Relaxed structures: GaAl4As5

In GaAl4As5, every As atom was replaced by P or Sb. Each began in the structure of GaAl4As5, and the atoms and the lattice relaxed within its symmetry.

GaAl4P5 (Imm2), relaxed in LDA (VASP):
{"group": "Imm2", "cell": {"a": 3.845, "b": 19.215, "c": 5.431}, "sites": [["Al", "4d", 0, 0.1997, 0.9998], ["Al", "4d", 0, 0.4003, 0], ["Ga", "2a", 0, 0, 0.9999], ["P", "2b", 0, 0.5, 0.252], ["P", "4d", 0, 0.0995, 0.2498], ["P", "4d", 0, 0.3, 0.2494]]}

GaAl4Sb5 (Imm2), relaxed in LDA (VASP):
{"group": "Imm2", "cell": {"a": 4.33, "b": 21.628, "c": 6.109}, "sites": [["Al", "4d", 0, 0.1995, 0.9995], ["Al", "4d", 0, 0.4005, 0.0001], ["Ga", "2a", 0, 0, 0.0002], ["Sb", "2b", 0, 0.5, 0.2542], ["Sb", "4d", 0, 0.0991, 0.2493], ["Sb", "4d", 0, 0.2999, 0.2489]]}

GaAl4P5 (Imm2), held on the lattice of GaAl4As5, relaxed in LDA (VASP):
{"group": "Imm2", "cell": {"a": 3.991, "b": 19.94, "c": 5.633}, "sites": [["Al", "4d", 0, 0.1998, 0.0004], ["Al", "4d", 0, 0.4003, 0], ["Ga", "2a", 0, 0, 0.9996], ["P", "2b", 0, 0.5, 0.7487], ["P", "4d", 0, 0.0997, 0.75], ["P", "4d", 0, 0.3, 0.7505]]}
